Relaxed structures: MgCdTeS

Shear strain was applied to MgCdTeS between [001] and [010]. The strain is the decrease of the right angle between them, in hundredths of a radian. Indices refer to the conventional cell of the ordered crystal (Pm). Only the atoms relaxed in the strained cells.

MgCdTeS (Pm), relaxed in HSE06 (our DFT code):
{"group": "Pm", "cell": {"a": 7.43, "b": 4.463, "c": 7.593, "beta": 109.26}, "sites": [["Cd", "1a", 0.4726, 0, 0.4655], ["Cd", "1b", 0.4978, 0.5, 0.0101], ["Mg", "1a", 0.0302, 0, 0.9943], ["Mg", "1b", 0.7552, 0.5, 0.7334], ["S", "1a", 0.3807, 0, 0.1125], ["S", "1a", 0.8505, 0, 0.6519], ["Te", "1b", 0.3423, 0.5, 0.6114], ["Te", "1b", 0.9004, 0.5, 0.1334]]}

MgCdTeS (Pm), relaxed in B1WC (VASP):
{"group": "Pm", "cell": {"a": 7.22, "b": 4.445, "c": 7.383, "beta": 108.01}, "sites": [["Cd", "1a", 0.467, 0, 0.4718], ["Cd", "1b", 0.5022, 0.5, 0.0151], ["Mg", "1a", 0.0329, 0, 0.9875], ["Mg", "1b", 0.7546, 0.5, 0.7282], ["S", "1a", 0.3863, 0, 0.1163], ["S", "1a", 0.8502, 0, 0.6408], ["Te", "1b", 0.329, 0.5, 0.6157], ["Te", "1b", 0.9076, 0.5, 0.1372]]}

MgCdTeS (Pm), +1.8% shear strain between [001] and [010], relaxed in HSE06 (our DFT code):
8
Lattice="-2.4002 -0.0207 -7.0313 0.041 4.4631 0.0003 7.5919 0.067 0.0529" pbc="T T T"
Te -1.128 2.189 -6.324
S 2.908 0.047 -5.946
Mg 3.776 2.27 -5.271
Cd -1.098 2.23 -3.5
Cd 2.4 0.042 -3.298
S -0.019 4.454 -2.67
Te 3.84 2.264 -2.374
Mg 7.517 4.517 -0.16

MgCdTeS (Pm), +1.8% shear strain between [001] and [010], relaxed in PBEsol (our DFT code):
8
Lattice="-2.2921 -0.0206 -6.9035 0.0399 4.4374 0 7.3993 0.0666 0.0007" pbc="T T T"
Te -1.016 2.175 -6.254
S 2.793 0.047 -5.878
Mg 3.697 2.257 -5.196
Cd -1.038 2.217 -3.461
Cd 2.406 0.042 -3.25
S 0.006 4.428 -2.667
Te 3.795 2.252 -2.267
Mg 7.292 4.491 -0.224

MgCdTeS (Pm), +1.8% shear strain between [001] and [010], relaxed in r2SCAN (our DFT code):
8
Lattice="-2.32 -0.0208 -6.9923 0.0405 4.4802 0 7.5095 0.0672 -0.0059" pbc="T T T"
Te -1.055 2.196 -6.3
S 2.897 0.046 -5.96
Mg 3.754 2.279 -5.292
Cd -1.045 2.239 -3.485
Cd 2.412 0.044 -3.306
S 0.002 4.471 -2.662
Te 3.835 2.274 -2.378
Mg 7.428 4.534 -0.215

MgCdTeS (Pm), +1.8% shear strain between [001] and [010], relaxed in B1WC (VASP):
8
Lattice="-2.2582 -0.0207 -6.857 0.0398 4.4455 -0.0002 7.3821 0.0667 -0.0301" pbc="T T T"
Te -1.017 2.179 -6.228
S 2.81 0.047 -5.849
Mg 3.691 2.261 -5.196
Cd -1.003 2.222 -3.444
Cd 2.428 0.043 -3.217
S 0.026 4.436 -2.653
Te 3.822 2.256 -2.274
Mg 7.255 4.499 -0.255

MgCdTeS (Pm), +3.6% shear strain between [001] and [010], relaxed in HSE06 (our DFT code):
8
Lattice="-2.4002 -0.0415 -7.0313 0.082 4.4631 0.0006 7.5919 0.1339 0.0529" pbc="T T T"
Te -1.109 2.146 -6.325
S 2.908 0.094 -5.944
Mg 3.796 2.309 -5.27
Cd -1.076 2.229 -3.501
Cd 2.4 0.083 -3.297
S 0.023 4.446 -2.671
Te 3.862 2.296 -2.374
Mg 7.556 4.571 -0.16

MgCdTeS (Pm), +3.6% shear strain between [001] and [010], relaxed in PBEsol (our DFT code):
8
Lattice="-2.2921 -0.0412 -6.9035 0.0799 4.4374 0 7.3993 0.1332 0.0007" pbc="T T T"
Te -0.999 2.132 -6.257
S 2.792 0.094 -5.874
Mg 3.716 2.296 -5.194
Cd -1.016 2.215 -3.465
Cd 2.408 0.085 -3.246
S 0.047 4.417 -2.669
Te 3.819 2.286 -2.266
Mg 7.328 4.544 -0.226

MgCdTeS (Pm), +3.6% shear strain between [001] and [010], relaxed in r2SCAN (our DFT code):
8
Lattice="-2.32 -0.0416 -6.9923 0.0811 4.4802 -0.0001 7.5095 0.1345 -0.0059" pbc="T T T"
Te -1.036 2.152 -6.302
S 2.896 0.093 -5.958
Mg 3.774 2.317 -5.292
Cd -1.024 2.237 -3.486
Cd 2.412 0.087 -3.305
S 0.044 4.461 -2.662
Te 3.857 2.308 -2.377
Mg 7.467 4.587 -0.216

MgCdTeS (Pm), +3.6% shear strain between [001] and [010], relaxed in B1WC (VASP):
8
Lattice="-2.2582 -0.0413 -6.857 0.0797 4.4455 -0.0003 7.3821 0.1334 -0.0301" pbc="T T T"
Te -0.999 2.135 -6.229
S 2.81 0.093 -5.848
Mg 3.711 2.3 -5.195
Cd -0.982 2.22 -3.446
Cd 2.429 0.086 -3.215
S 0.067 4.426 -2.654
Te 3.844 2.29 -2.274
Mg 7.293 4.552 -0.256

MgCdTeS (Pm), +5.4% shear strain between [001] and [010], relaxed in HSE06 (our DFT code):
8
Lattice="-2.4002 -0.0622 -7.0313 0.1229 4.4631 0.0009 7.5919 0.2009 0.0529" pbc="T T T"
Te -1.09 2.103 -6.326
S 2.908 0.141 -5.943
Mg 3.816 2.348 -5.269
Cd -1.055 2.227 -3.503
Cd 2.401 0.125 -3.295
S 0.065 4.437 -2.671
Te 3.884 2.329 -2.373
Mg 7.596 4.625 -0.161

MgCdTeS (Pm), +5.4% shear strain between [001] and [010], relaxed in PBEsol (our DFT code):
8
Lattice="-2.2921 -0.0619 -6.9035 0.1198 4.4374 0 7.3993 0.1998 0.0007" pbc="T T T"
Te -0.981 2.089 -6.259
S 2.791 0.141 -5.872
Mg 3.736 2.334 -5.193
Cd -0.995 2.213 -3.467
Cd 2.409 0.128 -3.244
S 0.088 4.407 -2.67
Te 3.841 2.319 -2.265
Mg 7.365 4.598 -0.227

MgCdTeS (Pm), +5.4% shear strain between [001] and [010], relaxed in r2SCAN (our DFT code):
8
Lattice="-2.32 -0.0625 -6.9923 0.1216 4.4802 -0.0001 7.5095 0.2017 -0.0059" pbc="T T T"
Te -1.019 2.108 -6.303
S 2.896 0.14 -5.956
Mg 3.794 2.356 -5.291
Cd -1.002 2.236 -3.489
Cd 2.413 0.13 -3.302
S 0.085 4.452 -2.664
Te 3.88 2.343 -2.376
Mg 7.505 4.641 -0.217

MgCdTeS (Pm), +5.4% shear strain between [001] and [010], relaxed in B1WC (VASP):
8
Lattice="-2.2582 -0.062 -6.857 0.1195 4.4455 -0.0005 7.3821 0.2001 -0.0301" pbc="T T T"
Te -0.982 2.093 -6.231
S 2.809 0.141 -5.845
Mg 3.73 2.339 -5.194
Cd -0.961 2.217 -3.449
Cd 2.43 0.129 -3.211
S 0.108 4.415 -2.656
Te 3.867 2.324 -2.273
Mg 7.33 4.606 -0.258
